Relaxed structures: BaCaPd2Al4

In BaCaPd2Al4, every Ca atom was replaced by Sr or Y. Each began in the structure of BaCaPd2Al4, and the atoms and the lattice relaxed within its symmetry.

BaCaPd2Al4 (Amm2), relaxed in r2SCAN (our DFT code) (doubtful: two programs disagree under PBEsol):
{"group": "Amm2", "cell": {"a": 7.467, "b": 4.261, "c": 11.368}, "sites": [["Al", "4c", 0.1961, 0, 0.7298], ["Al", "4c", 0.318, 0, 0.3653], ["Ba", "2a", 0, 0, 0.0054], ["Ca", "2b", 0.5, 0, 0.0945], ["Pd", "2a", 0, 0, 0.2733], ["Pd", "2b", 0.5, 0, 0.8279]]}

BaCaPd2Al4 (Amm2), relaxed in PBEsol (our DFT code) (doubtful: two programs disagree under PBEsol):
{"group": "Amm2", "cell": {"a": 7.429, "b": 4.231, "c": 11.048}, "sites": [["Al", "4c", 0.1978, 0, 0.7238], ["Al", "4c", 0.3166, 0, 0.3724], ["Ba", "2a", 0, 0, 0.002], ["Ca", "2b", 0.5, 0, 0.0972], ["Pd", "2a", 0, 0, 0.2722], ["Pd", "2b", 0.5, 0, 0.8275]]}

BaCaPd2Al4 (Amm2), relaxed in BEEF-vdW (VASP):
{"group": "Amm2", "cell": {"a": 7.556, "b": 4.29, "c": 11.286}, "sites": [["Al", "4c", 0.1973, 0, 0.7247], ["Al", "4c", 0.3174, 0, 0.3706], ["Ba", "2a", 0, 0, 0.0029], ["Ca", "2b", 0.5, 0, 0.0966], ["Pd", "2a", 0, 0, 0.2746], ["Pd", "2b", 0.5, 0, 0.8266]]}

BaCaPd2Al4 (Amm2), relaxed in rVV10 (VASP):
{"group": "Amm2", "cell": {"a": 7.559, "b": 4.293, "c": 11.255}, "sites": [["Al", "4c", 0.1986, 0, 0.7235], ["Al", "4c", 0.3174, 0, 0.3716], ["Ba", "2a", 0, 0, 0.0022], ["Ca", "2b", 0.5, 0, 0.0974], ["Pd", "2a", 0, 0, 0.274], ["Pd", "2b", 0.5, 0, 0.8275]]}

BaCaPd2Al4 (Amm2), relaxed in r2SCAN+SOC (our DFT code):
{"group": "Amm2", "cell": {"a": 7.468, "b": 4.26, "c": 11.364}, "sites": [["Al", "4c", 0.1962, 0, 0.7297], ["Al", "4c", 0.318, 0, 0.3653], ["Ba", "2a", 0, 0, 0.0054], ["Ca", "2b", 0.5, 0, 0.0945], ["Pd", "2a", 0, 0, 0.2733], ["Pd", "2b", 0.5, 0, 0.8279]]}

BaCaPd2Al4 (Amm2), relaxed in HSE06 (our DFT code):
{"group": "Amm2", "cell": {"a": 7.507, "b": 4.265, "c": 11.251}, "sites": [["Al", "4c", 0.1968, 0, 0.7296], ["Al", "4c", 0.3177, 0, 0.3661], ["Ba", "2a", 0, 0, 0.0049], ["Ca", "2b", 0.5, 0, 0.0943], ["Pd", "2a", 0, 0, 0.2729], ["Pd", "2b", 0.5, 0, 0.8276]]}

BaSrPd2Al4 (Amm2), relaxed in PBEsol (our DFT code):
{"group": "Amm2", "cell": {"a": 7.426, "b": 4.245, "c": 11.567}, "sites": [["Al", "4c", 0.1918, 0, 0.7311], ["Al", "4c", 0.3146, 0, 0.366], ["Ba", "2a", 0, 0, 0.0053], ["Pd", "2a", 0, 0, 0.2725], ["Pd", "2b", 0.5, 0, 0.8258], ["Sr", "2b", 0.5, 0, 0.0934]]}

BaSrPd2Al4 (Amm2), relaxed in BEEF-vdW (VASP):
{"group": "Amm2", "cell": {"a": 7.565, "b": 4.304, "c": 11.756}, "sites": [["Al", "4c", 0.1913, 0, 0.7313], ["Al", "4c", 0.3155, 0, 0.3653], ["Ba", "2a", 0, 0, 0.0056], ["Pd", "2a", 0, 0, 0.2749], ["Pd", "2b", 0.5, 0, 0.8242], ["Sr", "2b", 0.5, 0, 0.0933]]}

BaSrPd2Al4 (Amm2), relaxed in r2SCAN+SOC (our DFT code):
{"group": "Amm2", "cell": {"a": 7.464, "b": 4.28, "c": 11.834}, "sites": [["Al", "4c", 0.1904, 0, 0.7357], ["Al", "4c", 0.3161, 0, 0.3608], ["Ba", "2a", 0, 0, 0.0078], ["Pd", "2a", 0, 0, 0.2734], ["Pd", "2b", 0.5, 0, 0.8257], ["Sr", "2b", 0.5, 0, 0.0914]]}

BaYPd2Al4 (Amm2), relaxed in PBEsol (our DFT code) (doubtful: two programs disagree under PBEsol):
{"group": "Amm2", "cell": {"a": 7.308, "b": 4.197, "c": 10.969}, "sites": [["Al", "4c", 0.2033, 0, 0.7165], ["Al", "4c", 0.3163, 0, 0.3794], ["Ba", "2a", 0, 0, 0.997], ["Pd", "2a", 0, 0, 0.2692], ["Pd", "2b", 0.5, 0, 0.8309], ["Y", "2b", 0.5, 0, 0.1025]]}

BaYPd2Al4 (Amm2), relaxed in BEEF-vdW (VASP):
{"group": "Amm2", "cell": {"a": 7.413, "b": 4.251, "c": 11.166}, "sites": [["Al", "4c", 0.2042, 0, 0.7162], ["Al", "4c", 0.3173, 0, 0.3784], ["Ba", "2a", 0, 0, 0.9975], ["Pd", "2a", 0, 0, 0.2707], ["Pd", "2b", 0.5, 0, 0.8311], ["Y", "2b", 0.5, 0, 0.1027]]}

BaYPd2Al4 (Amm2), relaxed in rVV10 (VASP):
{"group": "Amm2", "cell": {"a": 7.407, "b": 4.257, "c": 11.234}, "sites": [["Al", "4c", 0.204, 0, 0.7163], ["Al", "4c", 0.3167, 0, 0.3778], ["Ba", "2a", 0, 0, 0.9975], ["Pd", "2a", 0, 0, 0.2705], ["Pd", "2b", 0.5, 0, 0.8321], ["Y", "2b", 0.5, 0, 0.1029]]}

BaYPd2Al4 (Amm2), relaxed in r2SCAN+SOC (our DFT code):
{"group": "Amm2", "cell": {"a": 7.334, "b": 4.22, "c": 11.288}, "sites": [["Al", "4c", 0.2021, 0, 0.7218], ["Al", "4c", 0.3172, 0, 0.3719], ["Ba", "2a", 0, 0, 0.9999], ["Pd", "2a", 0, 0, 0.2699], ["Pd", "2b", 0.5, 0, 0.8329], ["Y", "2b", 0.5, 0, 0.1011]]}

BaYPd2Al4 (Amm2), relaxed in HSE06 (our DFT code):
{"group": "Amm2", "cell": {"a": 7.419, "b": 4.24, "c": 10.949}, "sites": [["Al", "4c", 0.204, 0, 0.7201], ["Al", "4c", 0.3189, 0, 0.3768], ["Ba", "2a", 0, 0, 0.9978], ["Pd", "2a", 0, 0, 0.2683], ["Pd", "2b", 0.5, 0, 0.8302], ["Y", "2b", 0.5, 0, 0.1013]]}
